Crystal record: Sr5Ca3Ru2N8 (P1)

Sr5Ca3Ru2N8 was built from Ca4TiN4 (P-1) by replacing Ti by Ru, then replacing 62.5% of the Ca by Sr in an ordered pattern.

Structure relaxed by r2SCAN in our DFT code. Relaxed separately: the hybrid HSE06 (our DFT code) and PBEsol (our DFT code).

Computing times, on virtual CPUs of a shared AMD EPYC server
Method | k-points | One run
r2SCAN (our DFT code) | 6×6×4 | 3.6 min on 2 CPUs
PBEsol (our DFT code) | 6×6×4 | 5.5 min on 1 CPU
MS0 (VASP) | 6×6×4 | not given
HSE06 (our DFT code) | 6×6×4 | 4.4 min on 8 CPUs
Hartree-Fock (our DFT code) | 3×3×2 | 4.8 min on 2 CPUs
One run is the wall time to compute the 18-atom cell from scratch, at fixed geometry with those k-points, plus any analysis of its bands, orbitals and charges, which differs between methods. Semilocal runs correct the energies, forces and stresses of Hartree-Fock (our DFT code) for a coarse k-mesh, and a single run's time leaves them out.

Band gap (eV): r2SCAN gives 0.19, HSE06 gives 0.95, PBEsol gives 0.00
Formation energy (eV/atom): r2SCAN gives −0.648, HSE06 gives −0.462, PBEsol gives −0.599
Volume per atom (Å³): r2SCAN gives 16.87, HSE06 gives 16.85, PBEsol gives 16.43
Harmonic-mean hole mass (m_e): HSE06 gives 1.59

Hartree-Fock typically makes a semiconductor's gap 5.9 eV too wide. Hartree-Fock in our DFT code disagrees on the band gap, giving 7.40 eV. r2SCAN+SOC in our DFT code has no result, as its electronic state failed the program's own checks.

At 0 K, r2SCAN finds no imaginary vibration at the zone centre.

The crystal is triclinic (P1). Its primitive cell in extended XYZ format, in Å:
18
Lattice="6.211 -0.12 0.0394 2.205 5.8572 0.0217 1.7152 2.5258 8.2999" pbc="T T T"
N 2.295 4.167 7.267
N 7.758 4.111 1.141
N 1.783 2.611 4.991
N 8.334 5.633 3.39
N 4.977 3.861 5.826
N 5.114 4.372 2.423
N 6.232 7.014 6.874
N 3.983 1.264 1.496
Ca 2.876 3.434 2.941
Ca 7.259 4.842 5.447
Ca 5.767 3.034 0.548
Sr 3.578 5.907 1.051
Sr 6.521 2.363 7.309
Sr 4.383 5.957 4.443
Sr 5.756 2.302 3.87
Sr 4.45 5.247 7.855
Ru 3.414 2.73 6.154
Ru 6.701 5.521 2.222